Relaxed structures: Sc3GaCN

In Sc3GaCN, one Sc atom in 18 (next to 3 C) was replaced by Hf or W. All runs used one cell of 36 atoms, in which the atoms and the lattice relaxed.

Sc3GaCN (P-3m1), relaxed in r2SCAN:
{"group": "P-3m1", "cell": {"a": 3.245, "c": 19.776}, "sites": [["C", "2d", "1/3", "2/3", 0.5726], ["Ga", "2c", 0, 0, 0.2436], ["N", "2d", "1/3", "2/3", 0.9333], ["Sc", "1a", 0, 0, 0], ["Sc", "1b", 0, 0, 0.5], ["Sc", "2d", "1/3", "2/3", 0.1268], ["Sc", "2d", "1/3", "2/3", 0.3676]]}

Sc3GaCN (P-3m1), relaxed in PBEsol:
{"group": "P-3m1", "cell": {"a": 3.213, "c": 19.681}, "sites": [["C", "2d", "1/3", "2/3", 0.5722], ["Ga", "2c", 0, 0, 0.2436], ["N", "2d", "1/3", "2/3", 0.933], ["Sc", "1a", 0, 0, 0], ["Sc", "1b", 0, 0, 0.5], ["Sc", "2d", "1/3", "2/3", 0.1259], ["Sc", "2d", "1/3", "2/3", 0.3676]]}

Sc3GaCN (P-3m1), relaxed in HSE06:
{"group": "P-3m1", "cell": {"a": 3.241, "c": 19.855}, "sites": [["C", "2d", "1/3", "2/3", 0.5722], ["Ga", "2c", 0, 0, 0.2439], ["N", "2d", "1/3", "2/3", 0.9339], ["Sc", "1a", 0, 0, 0], ["Sc", "1b", 0, 0, 0.5], ["Sc", "2d", "1/3", "2/3", 0.1263], ["Sc", "2d", "1/3", "2/3", 0.3692]]}

Sc3GaCN (P-3m1), relaxed in HSE12s:
{"group": "P-3m1", "cell": {"a": 3.241, "c": 19.862}, "sites": [["C", "2d", "1/3", "2/3", 0.5722], ["Ga", "2c", 0, 0, 0.2438], ["N", "2d", "1/3", "2/3", 0.9341], ["Sc", "1a", 0, 0, 0], ["Sc", "1b", 0, 0, 0.5], ["Sc", "2d", "1/3", "2/3", 0.1261], ["Sc", "2d", "1/3", "2/3", 0.3695]]}

Hf substituting for Sc (next to 3 C) in Sc3GaCN (P-3m1), 1 in 18, relaxed in r2SCAN:
{"group": "P31m", "cell": {"a": 5.633, "c": 19.693}, "sites": [["C", "1a", 0, 0, 0.4276], ["C", "2b", "1/3", "2/3", 0.4286], ["C", "3c", 0, 0.6734, 0.5749], ["Ga", "3c", 0, 0.3086, 0.7557], ["Ga", "3c", 0, 0.3345, 0.2437], ["Hf", "1a", 0, 0, 0.6301], ["N", "1a", 0, 0, 0.0663], ["N", "2b", "1/3", "2/3", 0.0661], ["N", "3c", 0, 0.6651, 0.9324], ["Sc", "1a", 0, 0, 0.8744], ["Sc", "2b", "1/3", "2/3", 0.633], ["Sc", "2b", "1/3", "2/3", 0.8709], ["Sc", "3c", 0, 0.3347, 0.9993], ["Sc", "3c", 0, 0.335, 0.5001], ["Sc", "3c", 0, 0.6665, 0.3688], ["Sc", "3c", 0, 0.667, 0.1265]]}

Hf substituting for Sc (next to 3 C) in Sc3GaCN (P-3m1), 1 in 18, relaxed in PBEsol:
{"group": "P31m", "cell": {"a": 5.58, "c": 19.601}, "sites": [["C", "1a", 0, 0, 0.428], ["C", "2b", "1/3", "2/3", 0.4289], ["C", "3c", 0, 0.673, 0.5743], ["Ga", "3c", 0, 0.3114, 0.7557], ["Ga", "3c", 0, 0.3344, 0.2438], ["Hf", "1a", 0, 0, 0.6306], ["N", "1a", 0, 0, 0.0667], ["N", "2b", "1/3", "2/3", 0.0665], ["N", "3c", 0, 0.6653, 0.9321], ["Sc", "1a", 0, 0, 0.8749], ["Sc", "2b", "1/3", "2/3", 0.6332], ["Sc", "2b", "1/3", "2/3", 0.872], ["Sc", "3c", 0, 0.3343, 0.9993], ["Sc", "3c", 0, 0.3349, 0.5002], ["Sc", "3c", 0, 0.6663, 0.3687], ["Sc", "3c", 0, 0.6669, 0.1256]]}

Hf substituting for Sc (next to 3 C) in Sc3GaCN (P-3m1), 1 in 18, relaxed in HSE06:
{"group": "P31m", "cell": {"a": 5.63, "c": 19.783}, "sites": [["C", "1a", 0, 0, 0.4279], ["C", "2b", "1/3", "2/3", 0.4289], ["C", "3c", 0, 0.6734, 0.5745], ["Ga", "3c", 0, 0.3175, 0.7555], ["Ga", "3c", 0, 0.3341, 0.2439], ["Hf", "1a", 0, 0, 0.6291], ["N", "1a", 0, 0, 0.0656], ["N", "2b", "1/3", "2/3", 0.0655], ["N", "3c", 0, 0.6657, 0.933], ["Sc", "1a", 0, 0, 0.8742], ["Sc", "2b", "1/3", "2/3", 0.6308], ["Sc", "2b", "1/3", "2/3", 0.8718], ["Sc", "3c", 0, 0.3343, 0.9993], ["Sc", "3c", 0, 0.3347, 0.5], ["Sc", "3c", 0, 0.6664, 0.3708], ["Sc", "3c", 0, 0.667, 0.126]]}

Hf substituting for Sc (next to 3 C) in Sc3GaCN (P-3m1), 1 in 18, relaxed in HSE12s:
{"group": "P31m", "cell": {"a": 5.628, "c": 19.791}, "sites": [["C", "1a", 0, 0, 0.4279], ["C", "2b", "1/3", "2/3", 0.4289], ["C", "3c", 0, 0.6734, 0.5745], ["Ga", "3c", 0, 0.3179, 0.7556], ["Ga", "3c", 0, 0.334, 0.2438], ["Hf", "1a", 0, 0, 0.6288], ["N", "1a", 0, 0, 0.0654], ["N", "2b", "1/3", "2/3", 0.0653], ["N", "3c", 0, 0.6657, 0.9333], ["Sc", "1a", 0, 0, 0.8743], ["Sc", "2b", "1/3", "2/3", 0.6305], ["Sc", "2b", "1/3", "2/3", 0.8721], ["Sc", "3c", 0, 0.3342, 0.9994], ["Sc", "3c", 0, 0.3347, 0.4999], ["Sc", "3c", 0, 0.6665, 0.3711], ["Sc", "3c", 0, 0.6669, 0.1258]]}

W substituting for Sc (next to 3 C) in Sc3GaCN (P-3m1), 1 in 18, relaxed in r2SCAN:
{"group": "P31m", "cell": {"a": 5.622, "c": 19.454}, "sites": [["C", "1a", 0, 0, 0.4298], ["C", "2b", "1/3", "2/3", 0.4325], ["C", "3c", 0, 0.687, 0.5804], ["Ga", "3c", 0, 0.2882, 0.7517], ["Ga", "3c", 0, 0.3353, 0.2451], ["N", "1a", 0, 0, 0.0652], ["N", "2b", "1/3", "2/3", 0.0649], ["N", "3c", 0, 0.6631, 0.9289], ["Sc", "1a", 0, 0, 0.8738], ["Sc", "2b", "1/3", "2/3", 0.6381], ["Sc", "2b", "1/3", "2/3", 0.8669], ["Sc", "3c", 0, 0.3352, 0.4997], ["Sc", "3c", 0, 0.3356, 0.9976], ["Sc", "3c", 0, 0.6672, 0.3706], ["Sc", "3c", 0, 0.6673, 0.1261], ["W", "1a", 0, 0, 0.6259]]}

W substituting for Sc (next to 3 C) in Sc3GaCN (P-3m1), 1 in 18, relaxed in PBEsol:
{"group": "P31m", "cell": {"a": 5.57, "c": 19.361}, "sites": [["C", "1a", 0, 0, 0.43], ["C", "2b", "1/3", "2/3", 0.4328], ["C", "3c", 0, 0.6851, 0.5796], ["Ga", "3c", 0, 0.2905, 0.7515], ["Ga", "3c", 0, 0.3353, 0.245], ["N", "1a", 0, 0, 0.0655], ["N", "2b", "1/3", "2/3", 0.0652], ["N", "3c", 0, 0.6633, 0.9288], ["Sc", "1a", 0, 0, 0.874], ["Sc", "2b", "1/3", "2/3", 0.638], ["Sc", "2b", "1/3", "2/3", 0.8677], ["Sc", "3c", 0, 0.3353, 0.9974], ["Sc", "3c", 0, 0.3355, 0.5006], ["Sc", "3c", 0, 0.6671, 0.371], ["Sc", "3c", 0, 0.6671, 0.1251], ["W", "1a", 0, 0, 0.6262]]}

W substituting for Sc (next to 3 C) in Sc3GaCN (P-3m1), 1 in 18, relaxed in HSE06:
{"group": "P31m", "cell": {"a": 5.611, "c": 19.524}, "sites": [["C", "1a", 0, 0, 0.4303], ["C", "2b", "1/3", "2/3", 0.4329], ["C", "3c", 0, 0.6881, 0.5802], ["Ga", "3c", 0, 0.2955, 0.7515], ["Ga", "3c", 0, 0.3344, 0.2455], ["N", "1a", 0, 0, 0.065], ["N", "2b", "1/3", "2/3", 0.0647], ["N", "3c", 0, 0.6636, 0.9293], ["Sc", "1a", 0, 0, 0.8737], ["Sc", "2b", "1/3", "2/3", 0.6367], ["Sc", "2b", "1/3", "2/3", 0.8682], ["Sc", "3c", 0, 0.3347, 0.4991], ["Sc", "3c", 0, 0.3351, 0.9978], ["Sc", "3c", 0, 0.6672, 0.1255], ["Sc", "3c", 0, 0.6673, 0.3713], ["W", "1a", 0, 0, 0.6252]]}

W substituting for Sc (next to 3 C) in Sc3GaCN (P-3m1), 1 in 18, relaxed in HSE12s:
{"group": "P31m", "cell": {"a": 5.609, "c": 19.524}, "sites": [["C", "1a", 0, 0, 0.4303], ["C", "2b", "1/3", "2/3", 0.4329], ["C", "3c", 0, 0.6886, 0.5802], ["Ga", "3c", 0, 0.2957, 0.7516], ["Ga", "3c", 0, 0.3345, 0.2454], ["N", "1a", 0, 0, 0.0647], ["N", "2b", "1/3", "2/3", 0.0644], ["N", "3c", 0, 0.6637, 0.9296], ["Sc", "1a", 0, 0, 0.8738], ["Sc", "2b", "1/3", "2/3", 0.6366], ["Sc", "2b", "1/3", "2/3", 0.8684], ["Sc", "3c", 0, 0.3347, 0.499], ["Sc", "3c", 0, 0.3352, 0.9978], ["Sc", "3c", 0, 0.6672, 0.1254], ["Sc", "3c", 0, 0.6673, 0.3716], ["W", "1a", 0, 0, 0.6249]]}
